Crystal record: K2CaSn2S4 (C2/m)

The starting structure is a calculated one from the Alexandria database (agm004559139).

Method
We optimised the atoms and lattice with plane-wave HSE06 in our DFT code, keeping the symmetry. For comparison we relaxed it with r2SCAN (our DFT code), the machine-learned potential SevenNet-l3i5 and r2SCAN+rVV10 (our DFT code).

Computing times, on virtual CPUs of a shared AMD EPYC server
Method | k-points | One run
HSE06 (our DFT code) | 6×6×6 | 3 min on 8 CPUs
HSE06 (VASP) | 4×4×4 | not given
r2SCAN (our DFT code) | 6×6×6 | 95 s on 2 CPUs
r2SCAN+rVV10 (our DFT code) | 6×6×6 | 77 s on 1 CPU
N12-SX (VASP) | 3×3×3 | not given
SevenNet-l3i5 | n/a | under 1 s on 1 CPU
One run is the wall time to compute the 9-atom cell from scratch, at fixed geometry with those k-points, plus any analysis of its bands, orbitals and charges, which differs between methods. Semilocal runs correct the energies, forces and stresses of HSE06 (VASP) for a coarse k-mesh, and a single run's time leaves them out.

The formation energy's elemental references include the S8 molecule.

Structure
The crystal is monoclinic (C2/m). Its primitive cell in POSCAR format:
K2CaSn2S4
1.0
0 -4.0605 0
-8.1279 2.0302 0.0818
-1.8994 2.0302 -8.5904
S K Ca Sn
4 2 1 2
Direct
0.783 0.7509 0.8151
0.217 0.2491 0.1849
0.5252 0.8453 0.2051
0.4748 0.1547 0.7949
0.879 0.5533 0.2048
0.121 0.4467 0.7952
0 0 0
0.7125 0.0796 0.3453
0.2875 0.9204 0.6547

Properties
Band gap (eV): HSE06 gives 1.68, r2SCAN gives 1.40, r2SCAN+rVV10 gives 1.32
Formation energy (eV/atom): HSE06 gives −1.166, r2SCAN gives −1.265, SevenNet-l3i5 gives −1.101, r2SCAN+rVV10 gives −1.302
Volume per atom (Å³): HSE06 gives 31.57, r2SCAN gives 30.90, SevenNet-l3i5 gives 32.20, r2SCAN+rVV10 gives 29.72
Bulk modulus (GPa): SevenNet-l3i5 gives 18
Harmonic-mean electron mass (m_e): r2SCAN gives 0.463, r2SCAN+rVV10 gives 0.436
Harmonic-mean hole mass (m_e): r2SCAN gives 0.82, r2SCAN+rVV10 gives 0.78
Shear modulus (GPa): SevenNet-l3i5 gives 8
Debye temperature from elasticity (K): SevenNet-l3i5 gives 180

In HSE06 the gap is nearly direct.

Stability
At 0 K, PBEsol in our DFT code finds no imaginary vibration at the zone centre.